Relaxed structures: MgCd2Zn2O5

Biaxial strain was applied to MgCd2Zn2O5 in the (001) plane. Positive strain is tensile. Indices refer to the conventional cell of the ordered crystal (Cm). The atoms and the rest of the lattice relaxed, so that the only stress is the imposed one.

MgCd2Zn2O5 (P1), -1% biaxial strain in the (001) plane, relaxed in r2SCAN (VASP):
10
Lattice="-3.3125 0.0003 -0.0003 0 1.2305 -4.5774 1.6565 -8.8502 0.0332" pbc="T T T"
Zn -1.655 -5.975 -4.095
O -1.657 -7.767 -3.25
Cd -1.657 -2.778 -3.144
O -1.654 -4.854 -2.457
Mg -0.001 -8.081 -2.226
O -1.658 -1.108 -1.745
Zn 0.003 -5.091 -1.374
O 0.001 -6.931 -0.603
Cd -0.002 -1.568 -0.373
O 0 -3.717 0.011

MgCd2Zn2O5 (P1), -1% biaxial strain in the (001) plane, relaxed in PBEsol (VASP) (doubtful: it relaxed to a cell whose proportions differ from the given one's by over 8%):
{"group": "Cm", "cell": {"a": 17.634, "b": 3.309, "c": 4.746, "beta": 105.33}, "sites": [["Cd", "2a", 0.2951, 0, 0.3097], ["Cd", "2a", 0.4053, 0.5, 0.9162], ["Mg", "2a", 0.0089, 0.5, 0.5058], ["O", "2a", 0.011, 0, 0.2805], ["O", "2a", 0.0992, 0.5, 0.8631], ["O", "2a", 0.1883, 0, 0.4592], ["O", "2a", 0.2901, 0.5, 0.0017], ["O", "2a", 0.4102, 0, 0.6192], ["Zn", "2a", 0.1, 0, 0.0993], ["Zn", "2a", 0.1915, 0.5, 0.6954]]}

MgCd2Zn2O5 (P1), -2% biaxial strain in the (001) plane, relaxed in r2SCAN (VASP):
10
Lattice="-3.2791 0.0003 -0.0003 0 1.2407 -4.657 1.6398 -8.7601 0.0753" pbc="T T T"
Zn -1.654 -5.892 -4.13
O -1.641 -7.674 -3.266
Cd -1.63 -2.729 -3.188
O -1.642 -4.793 -2.477
Mg -0.001 -7.986 -2.222
O -1.632 -1.092 -1.762
Zn -0.003 -5.031 -1.373
O -0.01 -6.861 -0.581
Cd 0.008 -1.544 -0.375
O 0.009 -3.683 0.031

MgCd2Zn2O5 (P1), -2% biaxial strain in the (001) plane, relaxed in PBEsol (VASP) (doubtful: it relaxed to a cell whose proportions differ from the given one's by over 8%):
10
Lattice="-3.2757 0 -0.0003 0.0002 1.2405 -4.6618 1.6374 -8.7274 0.0837" pbc="T T T"
O 0.001 -2.43 -4.617
Zn -1.639 -5.863 -4.131
O -1.638 -7.645 -3.272
Cd -1.637 -2.714 -3.19
O -1.639 -4.771 -2.472
Mg 0 -7.956 -2.22
O -1.637 -1.098 -1.755
Zn -0.001 -5.003 -1.369
O -0.001 -6.829 -0.573
Cd 0.001 -1.542 -0.376

MgCd2Zn2O5 (P1), -3% biaxial strain in the (001) plane, relaxed in r2SCAN (VASP):
10
Lattice="-3.2456 0.0003 -0.0001 0.0004 1.2471 -4.7325 1.623 -8.6708 0.1093" pbc="T T T"
O 0 -2.403 -4.684
Zn -1.62 -5.814 -4.168
O -1.625 -7.587 -3.287
Cd -1.623 -2.682 -3.232
O -1.616 -4.737 -2.499
Mg -0.002 -7.894 -2.223
O -1.627 -1.078 -1.78
Zn 0.008 -4.968 -1.375
O 0.002 -6.793 -0.566
Cd -0.005 -1.519 -0.376

MgCd2Zn2O5 (P1), -3% biaxial strain in the (001) plane, relaxed in PBEsol (VASP) (doubtful: it relaxed to a cell whose proportions differ from the given one's by over 8%):
10
Lattice="-3.2422 0 -0.0001 0.0004 1.2467 -4.7364 1.6207 -8.6385 0.1172" pbc="T T T"
O 0.001 -2.391 -4.675
Zn -1.623 -5.785 -4.169
O -1.621 -7.557 -3.293
Cd -1.62 -2.668 -3.233
O -1.623 -4.716 -2.494
Mg 0 -7.864 -2.221
O -1.618 -1.084 -1.772
Zn -0.003 -4.943 -1.372
O -0.002 -6.761 -0.557
Cd 0.003 -1.517 -0.377

MgCd2Zn2O5 (P1), -3% biaxial strain in the (001) plane, other dimensions held, relaxed in r2SCAN (VASP):
10
Lattice="-3.2456 0.0003 -0.0002 0.0002 1.1833 -4.4969 1.623 -8.6715 -0.011" pbc="T T T"
Zn -1.622 -5.866 -4.071
O -1.63 -7.622 -3.227
Cd -1.619 -2.732 -3.089
O -1.608 -4.781 -2.453
Mg -0.007 -7.92 -2.227
O -1.634 -1.091 -1.724
Zn 0.016 -4.999 -1.385
O 0.001 -6.806 -0.633
Cd -0.012 -1.532 -0.348
O 0.004 -3.651 -0.021

MgCd2Zn2O5 (P1), -3% biaxial strain in the (001) plane, other dimensions held, relaxed in PBEsol (VASP) (doubtful: it relaxed to a cell whose proportions differ from the given one's by over 8%):
10
Lattice="-3.2422 0 -0.0002 0.0003 1.1843 -4.5025 1.6207 -8.639 -0.0005" pbc="T T T"
Zn -1.622 -5.836 -4.07
O -1.621 -7.592 -3.231
Cd -1.622 -2.716 -3.091
O -1.623 -4.758 -2.447
Mg 0 -7.89 -2.223
O -1.618 -1.096 -1.716
Zn -0.002 -4.971 -1.381
O -0.001 -6.774 -0.623
Cd 0.003 -1.53 -0.35
O -0.001 -3.638 -0.006
